Relaxed structures: InGaS2

In InGaS2, every S atom was replaced by Se or Te. Each began in the structure of InGaS2, and the atoms and the lattice relaxed within its symmetry.

InGaSe2 (R3m), held on the lattice of InGaS2, relaxed in PBE+D3(BJ) (VASP):
{"group": "R3m", "cell": {"a": 3.724, "c": 23.703}, "sites": [["Ga", "3a", 0, 0, 0.0009], ["In", "3a", 0, 0, 0.8924], ["Se", "3a", 0, 0, 0.1651], ["Se", "3a", 0, 0, 0.3839]]}
